Crystal record: KCuO (F-43m)

This crystal was built from KNaO (F-43m; itself made from Na2O by substitution) by replacing Na by Cu.

How was it computed?
PBE: plane-wave DFT (Quantum ESPRESSO), gave the structure
HSE06: hybrid DFT (VASP), at the PBE geometry
MACE-MPA-0: machine-learned potential, relaxed for itself
r2SCAN: meta-GGA DFT (VASP), relaxed for itself

Computing times, on virtual CPUs of a shared server
Method | k-points | One run
PBE (Quantum ESPRESSO) | 9×9×9 | 4.2 min on 1 CPU
r2SCAN (VASP) | 9×9×9 | not given
HSE06 (VASP) | 5×5×5 | not given
MACE-MPA-0 | n/a | under 1 s on 1 CPU
One run is the wall time to compute the 3-atom cell from scratch, at fixed geometry with those k-points, plus any analysis of its bands, orbitals and charges, which differs between methods.

A machine-learned potential finds that this structure, once disturbed, distorts and gains at least 740 meV per atom.

What does the calculation predict?
Band gap (eV): PBE gives 0.00, HSE06 gives 0.86, r2SCAN gives 0.00
Formation energy (eV/atom): PBE gives −0.124, MACE-MPA-0 gives −0.224
Volume per atom (Å³): PBE gives 16.74, MACE-MPA-0 gives 17.32, r2SCAN gives 16.06
Highest TO phonon at Γ (cm⁻¹): PBE gives 274, MACE-MPA-0 gives 261

It has no band gap in PBE.

What is known of its stability?
At 0 K, PBE finds it unstable, with imaginary vibration at the zone centre (down to 112i cm⁻¹).

Where are the atoms?
The crystal is cubic (F-43m). Its primitive cell in extended XYZ format, in Å:
3
Lattice="0 2.9284 2.9284 2.9284 0 2.9284 2.9284 2.9284 0" pbc="T T T"
O 0 0 0
Cu 1.464 1.464 1.464
K 4.393 4.393 4.393